Relaxed structures: Li2BaMg2Si2

In Li2BaMg2Si2, every Si atom was replaced by Ga or Ge. Each began in the structure of Li2BaMg2Si2, and the atoms and the lattice relaxed within its symmetry.

Li2BaMg2Si2 (R-3m), relaxed in SOGGA (VASP):
{"group": "R-3m", "cell": {"a": 4.522, "c": 25.772}, "sites": [["Ba", "3a", 0, 0, 0], ["Li", "6c", 0, 0, 0.4305], ["Mg", "6c", 0, 0, 0.1358], ["Si", "6c", 0, 0, 0.2432]]}

Li2BaMg2Si2 (R-3m), relaxed in LDA (VASP):
{"group": "R-3m", "cell": {"a": 4.486, "c": 25.632}, "sites": [["Ba", "3a", 0, 0, 0], ["Li", "6c", 0, 0, 0.4299], ["Mg", "6c", 0, 0, 0.1356], ["Si", "6c", 0, 0, 0.2429]]}

Li2BaMg2Ga2 (R-3m), relaxed in SOGGA (VASP):
{"group": "R-3m", "cell": {"a": 4.63, "c": 26.479}, "sites": [["Ba", "3a", 0, 0, 0], ["Ga", "6c", 0, 0, 0.2451], ["Li", "6c", 0, 0, 0.4382], ["Mg", "6c", 0, 0, 0.1379]]}

Li2BaMg2Ga2 (R-3m), relaxed in LDA (VASP):
{"group": "R-3m", "cell": {"a": 4.572, "c": 26.202}, "sites": [["Ba", "3a", 0, 0, 0], ["Ga", "6c", 0, 0, 0.2443], ["Li", "6c", 0, 0, 0.4372], ["Mg", "6c", 0, 0, 0.1375]]}

Li2BaMg2Ga2 (R-3m), relaxed in r2SCAN (our DFT code):
{"group": "R-3m", "cell": {"a": 4.669, "c": 26.965}, "sites": [["Ba", "3a", 0, 0, 0], ["Ga", "6c", 0, 0, 0.2433], ["Li", "6c", 0, 0, 0.4382], ["Mg", "6c", 0, 0, 0.1383]]}

Li2BaMg2Ga2 (R-3m), relaxed in HSE06 (our DFT code):
{"group": "R-3m", "cell": {"a": 4.676, "c": 27.197}, "sites": [["Ba", "3a", 0, 0, 0], ["Ga", "6c", 0, 0, 0.2441], ["Li", "6c", 0, 0, 0.438], ["Mg", "6c", 0, 0, 0.1385]]}

Li2BaMg2Ge2 (R-3m), relaxed in PBEsol (our DFT code):
{"group": "R-3m", "cell": {"a": 4.563, "c": 25.934}, "sites": [["Ba", "3a", 0, 0, 0], ["Ge", "6c", 0, 0, 0.2439], ["Li", "6c", 0, 0, 0.4301], ["Mg", "6c", 0, 0, 0.136]]}

Li2BaMg2Ge2 (R-3m), relaxed in SOGGA (VASP):
{"group": "R-3m", "cell": {"a": 4.554, "c": 25.838}, "sites": [["Ba", "3a", 0, 0, 0], ["Ge", "6c", 0, 0, 0.2443], ["Li", "6c", 0, 0, 0.4306], ["Mg", "6c", 0, 0, 0.1361]]}

Li2BaMg2Ge2 (R-3m), relaxed in LDA (VASP):
{"group": "R-3m", "cell": {"a": 4.514, "c": 25.688}, "sites": [["Ba", "3a", 0, 0, 0], ["Ge", "6c", 0, 0, 0.2439], ["Li", "6c", 0, 0, 0.4298], ["Mg", "6c", 0, 0, 0.1359]]}

Li2BaMg2Ge2 (R-3m), relaxed in r2SCAN (our DFT code):
{"group": "R-3m", "cell": {"a": 4.593, "c": 26.228}, "sites": [["Ba", "3a", 0, 0, 0], ["Ge", "6c", 0, 0, 0.2422], ["Li", "6c", 0, 0, 0.4302], ["Mg", "6c", 0, 0, 0.136]]}

Li2BaMg2Ge2 (R-3m), relaxed in HSE06 (our DFT code):
{"group": "R-3m", "cell": {"a": 4.594, "c": 26.202}, "sites": [["Ba", "3a", 0, 0, 0], ["Ge", "6c", 0, 0, 0.2425], ["Li", "6c", 0, 0, 0.4304], ["Mg", "6c", 0, 0, 0.1358]]}

Li2BaMg2Ga2 (R-3m), held on the lattice of Li2BaMg2Si2, relaxed in PBEsol (our DFT code):
{"group": "R-3m", "cell": {"a": 4.532, "c": 25.868}, "sites": [["Ba", "3a", 0, 0, 0], ["Ga", "6c", 0, 0, 0.2456], ["Li", "6c", 0, 0, 0.4376], ["Mg", "6c", 0, 0, 0.1375]]}

Li2BaMg2Ga2 (R-3m), held on the lattice of Li2BaMg2Si2, relaxed in SOGGA (VASP):
{"group": "R-3m", "cell": {"a": 4.522, "c": 25.772}, "sites": [["Ba", "3a", 0, 0, 0], ["Ga", "6c", 0, 0, 0.246], ["Li", "6c", 0, 0, 0.4383], ["Mg", "6c", 0, 0, 0.1376]]}

Li2BaMg2Ga2 (R-3m), held on the lattice of Li2BaMg2Si2, relaxed in LDA (VASP):
{"group": "R-3m", "cell": {"a": 4.486, "c": 25.631}, "sites": [["Ba", "3a", 0, 0, 0], ["Ga", "6c", 0, 0, 0.245], ["Li", "6c", 0, 0, 0.4373], ["Mg", "6c", 0, 0, 0.1372]]}

Li2BaMg2Ga2 (R-3m), held on the lattice of Li2BaMg2Si2, relaxed in r2SCAN (our DFT code):
{"group": "R-3m", "cell": {"a": 4.568, "c": 26.181}, "sites": [["Ba", "3a", 0, 0, 0], ["Ga", "6c", 0, 0, 0.2442], ["Li", "6c", 0, 0, 0.4384], ["Mg", "6c", 0, 0, 0.1379]]}

Li2BaMg2Ga2 (R-3m), held on the lattice of Li2BaMg2Si2, relaxed in HSE06 (our DFT code):
{"group": "R-3m", "cell": {"a": 4.559, "c": 26.106}, "sites": [["Ba", "3a", 0, 0, 0], ["Ga", "6c", 0, 0, 0.2454], ["Li", "6c", 0, 0, 0.4381], ["Mg", "6c", 0, 0, 0.138]]}
